Sc3SbTe2 (C2/m)

Sc3SbTe2 was modelled from Sc3SbTe2 (Immm) by rearranging the Sb and Te atoms into a pattern of space group C2/m.

We optimised the atoms and lattice with plane-wave r2SCAN in VASP, keeping the symmetry. We then ran vdW-DF2 (VASP) on the result. For comparison we relaxed it with PBEsol (VASP) and the machine-learned potential PET-OMat-S.

Computing times, on virtual CPUs of a shared Intel Xeon server
Method | k-points | One run
r2SCAN (VASP) | 6×5×6 | not given
r2SCAN (GPAW) | 6×5×6 | 89 min on 8 CPUs
PBEsol (VASP) | 6×5×6 | not given
vdW-DF2 (VASP) | 6×5×6 | not given
PET-OMat-S | n/a | under 1 s on 1 CPU
One run is the wall time to compute the 12-atom cell from scratch, at fixed geometry with those k-points, plus any analysis of its bands, orbitals and charges, which differs between methods.

vdW-DF2 is the second nonlocal van der Waals functional, made for molecules. The density of states is a broadened average over interpolated bands, and can be 20% or more from the value at the Fermi level itself. The k-mesh alone can make changes of about 3% in the density of states, so its trend here is hardly resolved.

The crystal is monoclinic, C2/m (No. 12), with a = 7.214 Å, b = 12.504 Å, c = 7.241 Å, β = 109.4°. Its sites are Sc 8j (0.252, 0.1709, 0.240), 4i (0.736, 0, 0.238); Sb 4g (0, 0.3326, 0); Te 4h (0, 0.1639, 1/2), 2a (0, 0, 0), 2d (0, 1/2, 1/2).

At 0 K, PET-OMat-S finds no imaginary vibration at the zone centre.

Property | Method and value
Formation energy (eV/atom) | r2SCAN gives −1.260, PBEsol gives −1.124, PET-OMat-S gives −1.071
Volume per atom (Å³) | r2SCAN gives 25.67, PBEsol gives 24.56, PET-OMat-S gives 25.69
Bulk modulus (GPa) | PET-OMat-S gives 60
Density of states within 0.4 eV of E_F (states/eV per atom) | r2SCAN gives 0.62, PBEsol gives 0.60, vdW-DF2 gives 0.73

It has no band gap in r2SCAN, and the states at the Fermi level are mainly Sc d.